Relaxed structures: InGa4AlP6

In InGa4AlP6, every P atom was replaced by N, As or Sb. Each began in the structure of InGa4AlP6, and the atoms and the lattice relaxed within its symmetry.

InGa4AlN6 (Pmm2), relaxed in PBEsol (VASP):
{"group": "Pmm2", "cell": {"a": 3.217, "b": 3.218, "c": 13.711}, "sites": [["Al", "1a", 0, 0, 0.3206], ["Ga", "1a", 0, 0, 0.0017], ["Ga", "1a", 0, 0, 0.6778], ["Ga", "1d", 0.5, 0.5, 0.1637], ["Ga", "1d", 0.5, 0.5, 0.8398], ["In", "1d", 0.5, 0.5, 0.4966], ["N", "1b", 0, 0.5, 0.0825], ["N", "1b", 0, 0.5, 0.3947], ["N", "1b", 0, 0.5, 0.7588], ["N", "1c", 0.5, 0, 0.2453], ["N", "1c", 0.5, 0, 0.5978], ["N", "1c", 0.5, 0, 0.9207]]}

InGa4AlN6 (Pmm2), relaxed in r2SCAN (VASP):
{"group": "Pmm2", "cell": {"a": 3.222, "b": 3.223, "c": 13.736}, "sites": [["Al", "1a", 0, 0, 0.3205], ["Ga", "1a", 0, 0, 0.0019], ["Ga", "1a", 0, 0, 0.6778], ["Ga", "1d", 0.5, 0.5, 0.1641], ["Ga", "1d", 0.5, 0.5, 0.8399], ["In", "1d", 0.5, 0.5, 0.4961], ["N", "1b", 0, 0.5, 0.0828], ["N", "1b", 0, 0.5, 0.3941], ["N", "1b", 0, 0.5, 0.7588], ["N", "1c", 0.5, 0, 0.2458], ["N", "1c", 0.5, 0, 0.5974], ["N", "1c", 0.5, 0, 0.9208]]}

InGa4AlAs6 (Pmm2), relaxed in PBEsol (VASP):
{"group": "Pmm2", "cell": {"a": 4.053, "b": 4.056, "c": 17.231}, "sites": [["Al", "1a", 0, 0, 0.3253], ["As", "1b", 0, 0.5, 0.081], ["As", "1b", 0, 0.5, 0.4056], ["As", "1b", 0, 0.5, 0.7563], ["As", "1c", 0.5, 0, 0.2438], ["As", "1c", 0.5, 0, 0.5945], ["As", "1c", 0.5, 0, 0.9187], ["Ga", "1a", 0, 0, 0.675], ["Ga", "1a", 0, 0, 0.9999], ["Ga", "1d", 0.5, 0.5, 0.1623], ["Ga", "1d", 0.5, 0.5, 0.8375], ["In", "1d", 0.5, 0.5, 0.5002]]}

InGa4AlAs6 (Pmm2), relaxed in r2SCAN (VASP):
{"group": "Pmm2", "cell": {"a": 4.055, "b": 4.058, "c": 17.258}, "sites": [["Al", "1a", 0, 0, 0.3251], ["As", "1b", 0, 0.5, 0.0811], ["As", "1b", 0, 0.5, 0.405], ["As", "1b", 0, 0.5, 0.7564], ["As", "1c", 0.5, 0, 0.2439], ["As", "1c", 0.5, 0, 0.5945], ["As", "1c", 0.5, 0, 0.9188], ["Ga", "1a", 0, 0, 0], ["Ga", "1a", 0, 0, 0.6751], ["Ga", "1d", 0.5, 0.5, 0.1624], ["Ga", "1d", 0.5, 0.5, 0.8377], ["In", "1d", 0.5, 0.5, 0.5]]}

InGa4AlSb6 (Pmm2), relaxed in PBEsol (VASP):
{"group": "Pmm2", "cell": {"a": 4.38, "b": 4.382, "c": 18.543}, "sites": [["Al", "1a", 0, 0, 0.3262], ["Ga", "1a", 0, 0, 0.6744], ["Ga", "1a", 0, 0, 0.9996], ["Ga", "1d", 0.5, 0.5, 0.162], ["Ga", "1d", 0.5, 0.5, 0.837], ["In", "1d", 0.5, 0.5, 0.5009], ["Sb", "1b", 0, 0.5, 0.0808], ["Sb", "1b", 0, 0.5, 0.4079], ["Sb", "1b", 0, 0.5, 0.7557], ["Sb", "1c", 0.5, 0, 0.2435], ["Sb", "1c", 0.5, 0, 0.5936], ["Sb", "1c", 0.5, 0, 0.9183]]}

InGa4AlSb6 (Pmm2), relaxed in r2SCAN (VASP):
{"group": "Pmm2", "cell": {"a": 4.393, "b": 4.395, "c": 18.64}, "sites": [["Al", "1a", 0, 0, 0.3261], ["Ga", "1a", 0, 0, 0.6744], ["Ga", "1a", 0, 0, 0.9997], ["Ga", "1d", 0.5, 0.5, 0.1622], ["Ga", "1d", 0.5, 0.5, 0.8371], ["In", "1d", 0.5, 0.5, 0.5007], ["Sb", "1b", 0, 0.5, 0.0809], ["Sb", "1b", 0, 0.5, 0.4075], ["Sb", "1b", 0, 0.5, 0.7558], ["Sb", "1c", 0.5, 0, 0.2437], ["Sb", "1c", 0.5, 0, 0.5936], ["Sb", "1c", 0.5, 0, 0.9183]]}

InGa4AlSb6 (Pmm2), relaxed in MS0 (VASP):
{"group": "Pmm2", "cell": {"a": 4.396, "b": 4.398, "c": 18.588}, "sites": [["Al", "1a", 0, 0, 0.3262], ["Ga", "1a", 0, 0, 0.6744], ["Ga", "1a", 0, 0, 0.9998], ["Ga", "1d", 0.5, 0.5, 0.1621], ["Ga", "1d", 0.5, 0.5, 0.8371], ["In", "1d", 0.5, 0.5, 0.5006], ["Sb", "1b", 0, 0.5, 0.0809], ["Sb", "1b", 0, 0.5, 0.4082], ["Sb", "1b", 0, 0.5, 0.7557], ["Sb", "1c", 0.5, 0, 0.2434], ["Sb", "1c", 0.5, 0, 0.5932], ["Sb", "1c", 0.5, 0, 0.9184]]}

InGa4AlAs6 (Pmm2), held on the lattice of InGa4AlP6, relaxed in HSE06 (VASP):
{"group": "Pmm2", "cell": {"a": 3.908, "b": 3.911, "c": 16.645}, "sites": [["Al", "1a", 0, 0, 0.325], ["As", "1b", 0, 0.5, 0.0812], ["As", "1b", 0, 0.5, 0.4048], ["As", "1b", 0, 0.5, 0.7564], ["As", "1c", 0.5, 0, 0.2439], ["As", "1c", 0.5, 0, 0.5947], ["As", "1c", 0.5, 0, 0.9188], ["Ga", "1a", 0, 0, 0.0001], ["Ga", "1a", 0, 0, 0.6751], ["Ga", "1d", 0.5, 0.5, 0.1624], ["Ga", "1d", 0.5, 0.5, 0.8377], ["In", "1d", 0.5, 0.5, 0.4999]]}

InGa4AlAs6 (Pmm2), held on the lattice of InGa4AlP6, relaxed in PBEsol (VASP):
{"group": "Pmm2", "cell": {"a": 3.895, "b": 3.898, "c": 16.582}, "sites": [["Al", "1a", 0, 0, 0.3248], ["As", "1b", 0, 0.5, 0.0808], ["As", "1b", 0, 0.5, 0.405], ["As", "1b", 0, 0.5, 0.7566], ["As", "1c", 0.5, 0, 0.2433], ["As", "1c", 0.5, 0, 0.5953], ["As", "1c", 0.5, 0, 0.9188], ["Ga", "1a", 0, 0, 0.6756], ["Ga", "1a", 0, 0, 0.9999], ["Ga", "1d", 0.5, 0.5, 0.162], ["Ga", "1d", 0.5, 0.5, 0.8378], ["In", "1d", 0.5, 0.5, 0.5003]]}

InGa4AlAs6 (Pmm2), held on the lattice of InGa4AlP6, relaxed in r2SCAN (VASP):
{"group": "Pmm2", "cell": {"a": 3.903, "b": 3.906, "c": 16.63}, "sites": [["Al", "1a", 0, 0, 0.3247], ["As", "1b", 0, 0.5, 0.0809], ["As", "1b", 0, 0.5, 0.4045], ["As", "1b", 0, 0.5, 0.7567], ["As", "1c", 0.5, 0, 0.2436], ["As", "1c", 0.5, 0, 0.5953], ["As", "1c", 0.5, 0, 0.9188], ["Ga", "1a", 0, 0, 0.6756], ["Ga", "1a", 0, 0, 0], ["Ga", "1d", 0.5, 0.5, 0.1621], ["Ga", "1d", 0.5, 0.5, 0.8378], ["In", "1d", 0.5, 0.5, 0.5001]]}
